Relaxed structures: Zr2CoZn

In Zr2CoZn, one Zr atom in 16 was replaced by Ti or Nb. All runs used one cell of 32 atoms, in which the atoms and the lattice relaxed.

Zr2CoZn (P4/mmm), spin-polarized, relaxed in PBEsol:
{"group": "P4/mmm", "cell": {"a": 3.215, "c": 6.47}, "sites": [["Co", "1c", 0.5, 0.5, 0], ["Zn", "1d", 0.5, 0.5, 0.5], ["Zr", "2g", 0, 0, 0.2367]]}

Zr2CoZn (P4/mmm), spin-polarized, relaxed in r2SCAN:
{"group": "P4/mmm", "cell": {"a": 3.248, "c": 6.616}, "sites": [["Co", "1c", 0.5, 0.5, 0], ["Zn", "1d", 0.5, 0.5, 0.5], ["Zr", "2g", 0, 0, 0.2388]]}

Ti substituting for Zr in Zr2CoZn (P4/mmm), 1 in 16, spin-polarized, relaxed in PBEsol:
{"group": "I4mm", "cell": {"a": 6.402, "c": 25.822}, "sites": [["Co", "8c", 0.2391, 0.2391, 0.2531], ["Co", "8c", 0.2477, 0.2477, 0], ["Ti", "2a", 0, 0, 0.3064], ["Zn", "8c", 0.2368, 0.2368, 0.3724], ["Zn", "8c", 0.2496, 0.2496, 0.1253], ["Zr", "2a", 0, 0, 0.0577], ["Zr", "2a", 0, 0, 0.1914], ["Zr", "2a", 0, 0, 0.4424], ["Zr", "2a", 0, 0, 0.5601], ["Zr", "2a", 0, 0, 0.6929], ["Zr", "2a", 0, 0, 0.81], ["Zr", "2a", 0, 0, 0.9362], ["Zr", "4b", 0, 0.5, 0.0589], ["Zr", "4b", 0, 0.5, 0.1915], ["Zr", "4b", 0, 0.5, 0.3093], ["Zr", "4b", 0, 0.5, 0.4402]]}

Ti substituting for Zr in Zr2CoZn (P4/mmm), 1 in 16, spin-polarized, relaxed in r2SCAN:
32
Lattice="-6.468 0 0 0 -6.468 0 3.234 3.234 13.1991" pbc="T T T"
Zr -3.234 -3.234 1.573
Zr 0 -3.234 1.56
Zr -3.234 0 1.59
Zr 0 0 1.573
Zn -4.853 -4.849 3.311
Zn -1.615 -4.849 3.312
Zn -4.853 -1.619 3.312
Zn -1.615 -1.619 3.311
Zr -3.234 -3.234 5.04
Zr 0 0 5.04
Zr 0 -3.234 5.052
Zr -3.234 0 5.065
Co -1.581 -4.815 6.664
Co 1.58 -4.814 6.665
Co -1.58 -1.654 6.665
Co 1.581 -1.653 6.664
Ti 0 -3.234 8.103
Zr -3.234 -3.234 8.182
Zr -3.234 0 8.21
Zr 0 0 8.182
Zn -1.532 -1.702 9.837
Zn 1.533 -1.702 9.837
Zn -1.533 1.702 9.837
Zn 1.532 1.702 9.837
Zr -3.234 0 11.529
Zr -3.234 -3.234 11.611
Zr 0 0 11.611
Zr 0 -3.234 11.65
Co -1.626 -1.608 13.191
Co 1.627 -1.607 13.19
Co -1.627 1.607 13.19
Co 1.626 1.608 13.191

Nb substituting for Zr in Zr2CoZn (P4/mmm), 1 in 16, spin-polarized, relaxed in PBEsol:
{"group": "I4mm", "cell": {"a": 6.414, "c": 25.832}, "sites": [["Co", "8c", 0.2431, 0.2431, 0.2524], ["Co", "8c", 0.2491, 0.2491, 0.9996], ["Nb", "2a", 0, 0, 0.3083], ["Zn", "8c", 0.2437, 0.2437, 0.3734], ["Zn", "8c", 0.2491, 0.2491, 0.1251], ["Zr", "2a", 0, 0, 0.0581], ["Zr", "2a", 0, 0, 0.1915], ["Zr", "2a", 0, 0, 0.4411], ["Zr", "2a", 0, 0, 0.5595], ["Zr", "2a", 0, 0, 0.6915], ["Zr", "2a", 0, 0, 0.8091], ["Zr", "2a", 0, 0, 0.9379], ["Zr", "4b", 0, 0.5, 0.059], ["Zr", "4b", 0, 0.5, 0.1911], ["Zr", "4b", 0, 0.5, 0.3095], ["Zr", "4b", 0, 0.5, 0.4408]]}

Nb substituting for Zr in Zr2CoZn (P4/mmm), 1 in 16, spin-polarized, relaxed in r2SCAN:
{"group": "I4mm", "cell": {"a": 6.479, "c": 26.404}, "sites": [["Co", "8c", 0.2457, 0.2457, 0.2519], ["Co", "8c", 0.2493, 0.2493, 0.9995], ["Nb", "2a", 0, 0, 0.3086], ["Zn", "8c", 0.2434, 0.2434, 0.3735], ["Zn", "8c", 0.2497, 0.2497, 0.1253], ["Zr", "2a", 0, 0, 0.0592], ["Zr", "2a", 0, 0, 0.1914], ["Zr", "2a", 0, 0, 0.4399], ["Zr", "2a", 0, 0, 0.5596], ["Zr", "2a", 0, 0, 0.6913], ["Zr", "2a", 0, 0, 0.8101], ["Zr", "2a", 0, 0, 0.9378], ["Zr", "4b", 0, 0.5, 0.0596], ["Zr", "4b", 0, 0.5, 0.1907], ["Zr", "4b", 0, 0.5, 0.3101], ["Zr", "4b", 0, 0.5, 0.4401]]}
